Orthorhombic La4SeS3F4 from first principles

This crystal was built from LaSF (P-6m2) by replacing 25% of the S by Se in an ordered pattern.

Our DFT code relaxed the cell in r2SCAN, with our DFT code's soft PAW datasets, plane waves to 500 eV, Gaussian smearing of 0.02 eV. That geometry also served for the hybrid HSE06 (our DFT code). A copy was also relaxed with PBEsol (our DFT code).

Computing times, on virtual CPUs of a shared AMD EPYC server
Method | k-points | One run
r2SCAN (our DFT code) | 5×5×5 | 94 s on 1 CPU
PBEsol (our DFT code) | 5×5×5 | 51 s on 1 CPU
r2SCAN+D3(BJ) (our DFT code) | 5×5×5 | 53 s on 1 CPU
HSE06 (our DFT code) | 3×3×3 | 87 s on 1 CPU
DD-r2SCANH+SOC (our DFT code) | 3×3×3 | 5.5 min on 6 CPUs
One run is the wall time to compute the 12-atom cell from scratch, at fixed geometry with those k-points, plus any analysis of its bands, orbitals and charges, which differs between methods. One run of DD-r2SCANH+SOC (our DFT code) leaves out the run for its permittivity.

The formation energy's elemental references include the S8 molecule.

The crystal is orthorhombic (Fmm2). Its primitive cell in POSCAR format:
La4SeS3F4
1.0
-4.156 0 -4.0761
4.156 0 -4.0761
0 -7.1905 4.0761
F Se S La
4 1 3 4
Direct
0.667 0.167 0.8341
0.6688 0.6688 0.3325
0.1638 0.1638 0.3325
0.167 0.667 0.8341
0.5833 0.5833 0.6667
0.5827 0.0845 0.1672
0.0845 0.5827 0.1672
0.0834 0.0834 0.6668
0.0043 0.0043 0.0014
0.999 0.499 0.498
0.499 0.999 0.498
0.4971 0.4971 0.0014

Property | r2SCAN | HSE06 | PBEsol
Band gap (eV) | 1.94 | 2.45 | 1.39
Formation energy (eV/atom) | −3.381 | n/a | −3.059
Volume per atom (Å³) | 20.30 | n/a | 19.60
Mean static permittivity | 18.3 | n/a | 18.7
Bulk modulus (GPa) | n/a | n/a | 93
Harmonic-mean electron mass (m_e) | 0.433 | n/a | 0.377

In r2SCAN the gap is direct in this ordered cell; the valence edge is mainly S p and Se p; the conduction edge is mainly La d. VdW-DF2 in the program VASP disagrees on the harmonic-mean electron mass, giving 0.542 m_e.

At 0 K, r2SCAN finds no imaginary vibration at the zone centre. Its r2SCAN energy of mixing from LaSF and LaSeF in the P-6m2 structure is +5 meV/atom.